Y3Sc2Al2N7 (R3m)

The starting structure is that of ScN (Fm-3m), with 3/7 of the Sc replaced by Y and 2/7 of the Sc replaced by Al in one ordered arrangement.

Method
Structure relaxed by PBE in the program VASP. Also run on that structure: r2SCAN (VASP). Relaxed separately: the machine-learned potential PET-OMat-S.

Computing times, on virtual CPUs of a shared server
Method | k-points | One run
PBE (VASP) | 8×8×8 | 3.5 min on 2 CPUs
r2SCAN (VASP) | 8×8×8 | 16 min on 2 CPUs
PET-OMat-S | n/a | under 1 s on 1 CPU
One run is the wall time to compute the 14-atom cell from scratch, at fixed geometry with those k-points, plus any analysis of its bands, orbitals and charges, which differs between methods.

Structure
The crystal is trigonal (R3m). Its primitive cell in extended XYZ format, in Å:
14
Lattice="1.625 -2.8148 0.0001 -3.2502 0.0001 -0.0001 -1.6248 -0.9384 -18.3865" pbc="T T T"
N 0 -1.877 -1.361
N -1.625 -2.815 -3.94
N -1.625 -0.938 -6.185
N 0 -1.877 -9.087
N -1.625 -2.815 -11.681
N -1.625 -0.938 -14.599
N -3.25 -1.877 -17.503
Al -1.625 -2.815 -0.232
Al 0 -1.877 -5.067
Sc -1.625 -0.938 -2.65
Sc -1.625 -0.938 -10.384
Y -1.625 -2.815 -7.627
Y -3.25 -1.877 -13.137
Y -1.625 -2.815 -16.061

Y has 6 N at 2.37 to 2.38 Å; Sc has 6 N at 2.28 Å; Al has 6 N at 2.18 to 2.19 Å.

Properties
Property | Method and value
Band gap (eV) | PBE gives 0.18, r2SCAN gives 0.55
Formation energy (eV/atom) | PBE gives −1.474, PET-OMat-S gives −1.532
Volume per atom (Å³) | PBE gives 12.01, PET-OMat-S gives 11.99
Bulk modulus (GPa) | PET-OMat-S gives 178
Harmonic-mean electron mass (m_e) | r2SCAN gives 0.321
Harmonic-mean hole mass (m_e) | r2SCAN gives 0.46

Stability
At 0 K, PET-OMat-S finds no imaginary vibration in a supercell of 56 atoms.